Relaxed structures: GaAlAsSb

In GaAlAsSb, one Ga atom in 9 was replaced by Si or Sn. All runs used one cell of 36 atoms, in which the atoms and the lattice relaxed.

Si substituting for Ga in GaAlAsSb (P3m1), 1 in 9, relaxed in PBE (GPAW):
{"group": "R3m", "cell": {"a": 12.731, "c": 20.77}, "sites": [["Al", "9b", 0.1097, 0.5548, 0.3855], ["Al", "9b", 0.1098, 0.2195, 0.0503], ["Al", "9b", 0.1106, 0.2213, 0.3831], ["As", "9b", 0.1073, 0.2145, 0.9291], ["As", "9b", 0.1101, 0.2202, 0.5984], ["As", "9b", 0.1109, 0.5555, 0.9301], ["Ga", "3a", 0, 0, 0.228], ["Ga", "3a", 0, 0, 0.56], ["Ga", "18c", 0.001, 0.3319, 0.5598], ["Sb", "3a", 0, 0, 0.099], ["Sb", "3a", 0, 0, 0.431], ["Sb", "3a", 0, 0, 0.7677], ["Sb", "18c", 0.0017, 0.3342, 0.0968], ["Si", "3a", 0, 0, 0.8945]]}

Sn substituting for Ga in GaAlAsSb (P3m1), 1 in 9, relaxed in PBE (GPAW):
{"group": "R3m", "cell": {"a": 12.798, "c": 20.89}, "sites": [["Al", "9b", 0.1073, 0.5537, 0.383], ["Al", "9b", 0.1094, 0.5547, 0.719], ["Al", "9b", 0.1108, 0.2215, 0.3837], ["As", "9b", 0.0975, 0.5487, 0.5993], ["As", "9b", 0.1109, 0.2218, 0.2638], ["As", "9b", 0.1109, 0.5555, 0.2635], ["Ga", "3a", 0, 0, 0.2262], ["Ga", "3a", 0, 0, 0.5606], ["Ga", "18c", 0.0037, 0.3342, 0.2266], ["Sb", "3a", 0, 0, 0.0964], ["Sb", "3a", 0, 0, 0.431], ["Sb", "3a", 0, 0, 0.757], ["Sb", "18c", 0, 0.3343, 0.0978], ["Sn", "3a", 0, 0, 0.8945]]}
